Relaxed structures: In5GaN6

A uniaxial stress strained In5GaN6 along [001]. Positive strain is tensile. Indices refer to the conventional cell of the ordered crystal (Cm). On the hexagonal axes of the simpler crystal in which Ga and In aren't told apart, [001] is of the type <10-11>. The atoms and the rest of the lattice relaxed, so that the only stress is the imposed one.

In5GaN6 (Cm), relaxed in LDA (Quantum ESPRESSO):
{"group": "Cm", "cell": {"a": 12.643, "b": 3.433, "c": 8.174, "beta": 104.98}, "sites": [["Ga", "2a", 0.222, 0.5, 0.9413], ["In", "2a", 0.0589, 0, 0.6165], ["In", "2a", 0.1146, 0, 0.2148], ["In", "2a", 0.2777, 0.5, 0.5594], ["In", "2a", 0.3871, 0, 0.2736], ["In", "2a", 0.4422, 0, 0.8909], ["N", "2a", 0.016, 0.5, 0.1526], ["N", "2a", 0.0788, 0.5, 0.7775], ["N", "2a", 0.1813, 0, 0.4808], ["N", "2a", 0.2369, 0, 0.073], ["N", "2a", 0.34, 0.5, 0.827], ["N", "2a", 0.4046, 0.5, 0.4326]]}

In5GaN6 (Cm), -1.6% uniaxial strain along [001], relaxed in LDA (Quantum ESPRESSO):
{"group": "Cm", "cell": {"a": 12.707, "b": 3.449, "c": 8.043, "beta": 104.72}, "sites": [["Ga", "2a", 0.2221, 0.5, 0.9417], ["In", "2a", 0.0589, 0, 0.6164], ["In", "2a", 0.1135, 0, 0.2132], ["In", "2a", 0.2769, 0.5, 0.5583], ["In", "2a", 0.3867, 0, 0.2736], ["In", "2a", 0.4416, 0, 0.8894], ["N", "2a", 0.0164, 0.5, 0.1538], ["N", "2a", 0.0793, 0.5, 0.7778], ["N", "2a", 0.1821, 0, 0.4815], ["N", "2a", 0.2369, 0, 0.073], ["N", "2a", 0.3409, 0.5, 0.8285], ["N", "2a", 0.4049, 0.5, 0.433]]}

In5GaN6 (Cm), -0.8% uniaxial strain along [001], relaxed in LDA (Quantum ESPRESSO):
{"group": "Cm", "cell": {"a": 12.674, "b": 3.441, "c": 8.108, "beta": 104.84}, "sites": [["Ga", "2a", 0.2221, 0.5, 0.9415], ["In", "2a", 0.0589, 0, 0.6164], ["In", "2a", 0.114, 0, 0.214], ["In", "2a", 0.2773, 0.5, 0.5589], ["In", "2a", 0.3869, 0, 0.2736], ["In", "2a", 0.4419, 0, 0.8901], ["N", "2a", 0.0162, 0.5, 0.1532], ["N", "2a", 0.079, 0.5, 0.7776], ["N", "2a", 0.1817, 0, 0.4812], ["N", "2a", 0.2369, 0, 0.073], ["N", "2a", 0.3404, 0.5, 0.8277], ["N", "2a", 0.4048, 0.5, 0.4328]]}

In5GaN6 (Cm), +0.8% uniaxial strain along [001], relaxed in LDA (Quantum ESPRESSO):
{"group": "Cm", "cell": {"a": 12.613, "b": 3.425, "c": 8.239, "beta": 105.13}, "sites": [["Ga", "2a", 0.2219, 0.5, 0.9412], ["In", "2a", 0.0589, 0, 0.6165], ["In", "2a", 0.1152, 0, 0.2156], ["In", "2a", 0.2781, 0.5, 0.5599], ["In", "2a", 0.3874, 0, 0.2736], ["In", "2a", 0.4424, 0, 0.8915], ["N", "2a", 0.0158, 0.5, 0.152], ["N", "2a", 0.0785, 0.5, 0.7774], ["N", "2a", 0.1809, 0, 0.4805], ["N", "2a", 0.2368, 0, 0.0731], ["N", "2a", 0.3395, 0.5, 0.8263], ["N", "2a", 0.4045, 0.5, 0.4323]]}

In5GaN6 (Cm), +1.6% uniaxial strain along [001], relaxed in LDA (Quantum ESPRESSO):
{"group": "Cm", "cell": {"a": 12.583, "b": 3.418, "c": 8.305, "beta": 105.3}, "sites": [["Ga", "2a", 0.2219, 0.5, 0.9411], ["In", "2a", 0.059, 0, 0.6166], ["In", "2a", 0.1158, 0, 0.2163], ["In", "2a", 0.2785, 0.5, 0.5604], ["In", "2a", 0.3877, 0, 0.2735], ["In", "2a", 0.4427, 0, 0.8922], ["N", "2a", 0.0157, 0.5, 0.1516], ["N", "2a", 0.0782, 0.5, 0.7772], ["N", "2a", 0.1805, 0, 0.4803], ["N", "2a", 0.2368, 0, 0.073], ["N", "2a", 0.3391, 0.5, 0.8257], ["N", "2a", 0.4043, 0.5, 0.4321]]}

In5GaN6 (Cm), +1.6% uniaxial strain along [001], other dimensions held, relaxed in LDA (Quantum ESPRESSO):
{"group": "Cm", "cell": {"a": 12.656, "b": 3.433, "c": 8.305, "beta": 105.21}, "sites": [["Ga", "2a", 0.2219, 0.5, 0.9409], ["In", "2a", 0.059, 0, 0.6165], ["In", "2a", 0.1154, 0, 0.216], ["In", "2a", 0.2783, 0.5, 0.5601], ["In", "2a", 0.3876, 0, 0.2735], ["In", "2a", 0.4426, 0, 0.892], ["N", "2a", 0.0157, 0.5, 0.1518], ["N", "2a", 0.0784, 0.5, 0.7773], ["N", "2a", 0.1807, 0, 0.4805], ["N", "2a", 0.2368, 0, 0.0733], ["N", "2a", 0.3393, 0.5, 0.8259], ["N", "2a", 0.4044, 0.5, 0.4323]]}
